Relaxed structures: In3PAsSb

One point defect at a time was put into In3PAsSb: As vacancy; P-on-As antisite; Sb vacancy. The perfect cell has 24 atoms. Its lattice was held, and the atoms relaxed.

In3PAsSb (P3m1), relaxed in PBEsol (VASP):
{"group": "P3m1", "cell": {"a": 4.356, "c": 10.705}, "sites": [["As", "1b", "1/3", "2/3", 0.9262], ["In", "1a", 0, 0, 0.0058], ["In", "1b", "1/3", "2/3", 0.6812], ["In", "1c", "2/3", "1/3", 0.3145], ["P", "1a", 0, 0, 0.2445], ["Sb", "1c", "2/3", "1/3", 0.5778]]}

A neutral As vacancy in In3PAsSb (P3m1), 24-atom cell, spin-polarized, relaxed in PBEsol (VASP):
{"group": "P3m1", "cell": {"a": 8.712, "c": 10.705}, "sites": [["As", "3d", 0.0059, 0.503, 0.0843], ["In", "1a", 0, 0, 0.1957], ["In", "1b", "1/3", "2/3", 0.9889], ["In", "1c", "2/3", "1/3", 0.6959], ["In", "3d", 0.0166, 0.5083, 0.3333], ["In", "3d", 0.1631, 0.3263, 0.6833], ["In", "3d", 0.3315, 0.1658, 0.0104], ["P", "1b", "1/3", "2/3", 0.7451], ["P", "3d", 0.33, 0.165, 0.7677], ["Sb", "1c", "2/3", "1/3", 0.4273], ["Sb", "3d", 0.1399, 0.2798, 0.4121]]}

A neutral P-on-As antisite in In3PAsSb (P3m1), 24-atom cell, relaxed in PBEsol (VASP):
{"group": "P3m1", "cell": {"a": 8.712, "c": 10.705}, "sites": [["As", "3d", 0.5002, 0.0004, 0.0741], ["In", "1a", 0, 0, 0.3108], ["In", "1b", "1/3", "2/3", 0.9941], ["In", "1c", "2/3", "1/3", 0.6877], ["In", "3d", 0.0003, 0.5002, 0.3195], ["In", "3d", 0.1662, 0.3324, 0.6847], ["In", "3d", 0.3273, 0.1636, 0.9963], ["P", "1a", 0, 0, 0.0725], ["P", "1b", "1/3", "2/3", 0.7544], ["P", "3d", 0.3323, 0.1661, 0.7571], ["Sb", "1c", "2/3", "1/3", 0.4236], ["Sb", "3d", 0.1653, 0.3305, 0.4207]]}

A neutral Sb vacancy in In3PAsSb (P3m1), 24-atom cell, spin-polarized, relaxed in PBEsol (VASP):
{"group": "P3m1", "cell": {"a": 8.712, "c": 10.705}, "sites": [["As", "1b", "1/3", "2/3", 0.0784], ["As", "3d", 0.3276, 0.1638, 0.0765], ["In", "1a", 0, 0, 0.7211], ["In", "1b", "1/3", "2/3", 0.3325], ["In", "1c", "2/3", "1/3", 0.0052], ["In", "3d", 0.1678, 0.3356, 0.9917], ["In", "3d", 0.2704, 0.1352, 0.3248], ["In", "3d", 0.5042, 0.0085, 0.6742], ["P", "1c", "2/3", "1/3", 0.7616], ["P", "3d", 0.1692, 0.3384, 0.7492], ["Sb", "3d", 0.5084, 0.0168, 0.4101]]}
